Relaxed structures: Ti2O3

The amount of Cr in Ti2O3 was varied, by putting it in place of one Ti atom in cells of 20 and 10 atoms. In each cell the atoms and the lattice relaxed.

Cr substituting for Ti in Ti2O3 (R-3c), 12.5% Cr, spin-polarized, relaxed in r2SCAN:
20
Lattice="2.5328 4.387 0 2.5328 -4.387 0 -2.5328 1.4623 -9.24" pbc="T T T"
Ti 0 0 -9.096
O 1.746 -0.108 -8.101
O -0.78 1.566 -8.101
O 1.567 2.929 -8.101
Ti 2.533 1.462 -7.125
Ti 0 2.925 -6.738
O 0.784 -1.554 -5.781
O 0.954 1.456 -5.781
O 0.795 4.485 -5.781
Ti 0 0 -4.787
Ti 2.533 1.462 -4.438
O 1.739 -3.018 -3.47
O 1.583 0.003 -3.47
O 1.744 3.015 -3.47
Ti 2.533 -1.462 -2.461
Ti 0 0 -2.129
O 0.927 -1.469 -1.142
O 3.33 -0.068 -1.142
O 0.809 1.537 -1.142
Cr 2.533 1.462 -0.147

Cr substituting for Ti in Ti2O3 (R-3c), 12.5% Cr, spin-polarized, relaxed in PBEsol:
20
Lattice="2.5086 4.3451 0 2.5086 -4.3451 0 -2.5086 1.4484 -9.2398" pbc="T T T"
Ti 0 0 -9.11
O 1.726 -0.09 -8.095
O -0.785 1.54 -8.095
O 1.568 2.896 -8.095
Ti 2.509 1.448 -7.115
Ti 0 2.897 -6.771
O 0.786 -1.542 -5.787
O 0.943 1.452 -5.787
O 0.78 4.435 -5.787
Ti 0 0 -4.789
Ti 2.509 1.448 -4.443
O 1.725 -2.99 -3.47
O 1.565 0.001 -3.47
O 1.727 2.989 -3.47
Ti 2.509 -1.448 -2.463
Ti 0 0 -2.122
O 0.917 -1.456 -1.139
O 3.298 -0.066 -1.139
O 0.802 1.522 -1.139
Cr 2.509 1.448 -0.112

Cr substituting for Ti in Ti2O3 (R-3c), 12.5% Cr, spin-polarized, relaxed in r2SCAN+rVV10:
20
Lattice="2.5273 4.3774 0 2.5273 -4.3774 0 -2.5273 1.4591 -9.2186" pbc="T T T"
Ti 0 0 -9.074
O 1.741 -0.108 -8.082
O -0.777 1.561 -8.082
O 1.564 2.924 -8.082
Ti 2.527 1.459 -7.111
Ti 0 2.918 -6.721
O 0.781 -1.549 -5.767
O 0.951 1.451 -5.767
O 0.795 4.475 -5.767
Ti 0 0 -4.777
Ti 2.527 1.459 -4.426
O 1.735 -3.009 -3.461
O 1.581 0.002 -3.461
O 1.739 3.007 -3.461
Ti 2.527 -1.459 -2.456
Ti 0 0 -2.123
O 0.923 -1.467 -1.139
O 3.323 -0.066 -1.139
O 0.809 1.532 -1.139
Cr 2.527 1.459 -0.147

Cr substituting for Ti in Ti2O3 (R-3c), 12.5% Cr, spin-polarized, relaxed in HSE06 (doubtful: the cells may be in different spin or electronic states, so their differences needn't come from the stated change):
20
Lattice="2.5832 4.4742 0 2.5832 -4.4742 0 -2.5832 1.4914 -9.0247" pbc="T T T"
Ti 0 0 -8.866
O 1.803 -0.13 -7.917
O -0.789 1.626 -7.917
O 1.569 2.978 -7.917
Ti 2.583 1.491 -6.977
Ti 0 2.983 -6.558
O 0.796 -1.595 -5.649
O 0.983 1.487 -5.649
O 0.804 4.582 -5.649
Ti 0 0 -4.681
Ti 2.583 1.491 -4.323
O 1.784 -3.087 -3.383
O 1.601 -0.001 -3.383
O 1.781 3.088 -3.383
Ti 2.583 -1.491 -2.435
Ti 0 0 -2.042
O 0.964 -1.521 -1.123
O 3.368 -0.074 -1.123
O 0.835 1.595 -1.123
Cr 2.583 1.491 -0.149

Cr substituting for Ti in Ti2O3 (R-3c), 25% Cr, spin-polarized, relaxed in r2SCAN (doubtful):
10
Lattice="2.5324 4.3862 0 -2.5324 4.3862 0 0 -2.9242 4.579" pbc="T T T"
Ti 0 2.924 0.141
O -0.966 1.465 1.132
O 1.747 2.817 1.132
O -0.781 4.49 1.132
Ti 0 0 2.123
Ti 0 5.848 2.492
O 0.797 1.393 3.434
O -1.724 2.999 3.434
O 0.927 4.38 3.434
Cr 0 2.924 4.44

Cr substituting for Ti in Ti2O3 (R-3c), 25% Cr, spin-polarized, relaxed in PBEsol:
10
Lattice="2.4934 4.3187 0 -2.4934 4.3187 0 0 -2.8791 4.6256" pbc="T T T"
Ti 0 2.879 0.153
O -0.938 1.438 1.143
O 1.717 2.787 1.143
O -0.779 4.412 1.143
Ti 0 0 2.145
Ti 0 5.758 2.496
O 0.782 1.372 3.467
O -1.696 2.956 3.467
O 0.914 4.309 3.467
Cr 0 2.879 4.504

Cr substituting for Ti in Ti2O3 (R-3c), 25% Cr, spin-polarized, relaxed in r2SCAN+rVV10:
10
Lattice="2.525 4.3734 0 -2.525 4.3734 0 0 -2.9156 4.5735" pbc="T T T"
Ti 0 2.916 0.146
O -0.961 1.461 1.13
O 1.741 2.81 1.13
O -0.779 4.476 1.13
Ti 0 0 2.119
Ti 0 5.831 2.489
O 0.795 1.39 3.43
O -1.718 2.99 3.43
O 0.924 4.366 3.43
Cr 0 2.916 4.432

Cr substituting for Ti in Ti2O3 (R-3c), 25% Cr, spin-polarized, relaxed in HSE06 (doubtful: the cells may be in different spin or electronic states, so their differences needn't come from the stated change):
10
Lattice="2.572 4.4548 0 -2.572 4.4548 0 0 -2.9699 4.505" pbc="T T T"
Ti 0 2.97 0.172
O -1.012 1.479 1.112
O 1.797 2.839 1.112
O -0.785 4.592 1.112
Ti 0 0 2.038
Ti 0 5.94 2.499
O 0.773 1.411 3.376
O -1.736 3.08 3.376
O 0.963 4.419 3.376
Cr 0 2.97 4.354
